Relaxed structures: Y2AlInN4

One point defect at a time was put into Y2AlInN4: Al-on-In antisite; Y interstitial. The perfect cell has 32 atoms. Its lattice was held, and the atoms relaxed.

A neutral Al-on-In antisite in Y2AlInN4 (R3m), 32-atom cell, relaxed in PBEsol (VASP):
32
Lattice="-3.2891 5.6968 0 -3.2891 -5.6968 0 -3.2891 -1.8989 10.5736" pbc="T T T"
Al -4.941 -2.853 0.068
Al -1.791 -2.799 0.121
Al -3.319 -0.152 0.121
N -3.308 -3.888 1.069
N -5.021 -0.921 1.069
N -3.292 1.897 1.106
N -2.007 -1.159 1.305
In -4.934 0.949 2.506
In -1.618 0.951 2.473
In -3.274 3.82 2.473
Al -3.183 -1.838 2.738
N -4.774 -2.756 3.713
N -3.27 -0.077 3.792
N -6.571 0.004 3.833
N -4.99 2.903 3.792
Y -3.277 -3.793 5.223
Y -8.196 -0.934 5.245
Y -4.923 -0.941 5.223
Y -3.27 1.91 5.173
N -4.931 -4.731 6.619
N -6.562 -1.905 6.619
N -3.281 -1.894 6.645
N -4.894 0.972 6.599
Y -6.575 -5.68 8.066
Y -8.207 -2.854 8.066
Y -4.916 -2.838 8.117
Y -6.576 0.001 8.174
N -8.228 -0.953 9.43
N -6.592 -3.806 9.496
N -4.899 -0.966 9.485
N -6.575 1.937 9.485
Al -9.679 -1.791 10.519

A neutral Y interstitial in Y2AlInN4 (R3m), 32-atom cell, relaxed in PBEsol (VASP):
33
Lattice="-3.2891 5.6968 0 -3.2891 -5.6968 0 -3.2891 -1.8989 10.5736" pbc="T T T"
Al -2.887 -3.432 0.01
Al -1.661 -1.303 0.01
Y -2.941 1.815 0.051
Al -4.296 -1.203 0.308
N -4.353 -2.984 1.108
N -5.813 -0.327 1.091
N -2.783 -0.261 1.108
N -4.708 2.836 1.095
In -4.961 -4.616 2.62
In -6.606 -1.76 2.57
In -4.968 1.077 2.57
In -3.259 -1.801 2.703
N -5.022 -2.683 3.803
N -6.663 0.164 3.755
N -3.377 0.166 3.803
N -4.973 2.985 3.837
Y -3.337 -3.656 5.197
Y -4.997 -0.798 5.189
Y -1.693 -0.807 5.197
Y -3.341 2.044 5.19
N -4.97 -4.612 6.519
N -6.615 -1.753 6.529
N -3.302 -1.777 6.522
N -4.979 1.08 6.529
Y -8.175 -2.762 7.847
Y -4.956 -2.706 7.821
Y -3.325 0.12 7.822
Y -6.655 0.159 7.814
N -4.585 -1.038 9.412
N -8.267 -0.798 9.364
N -6.63 2.035 9.363
N -6.449 -3.757 9.462
Al -6.329 3.77 9.923
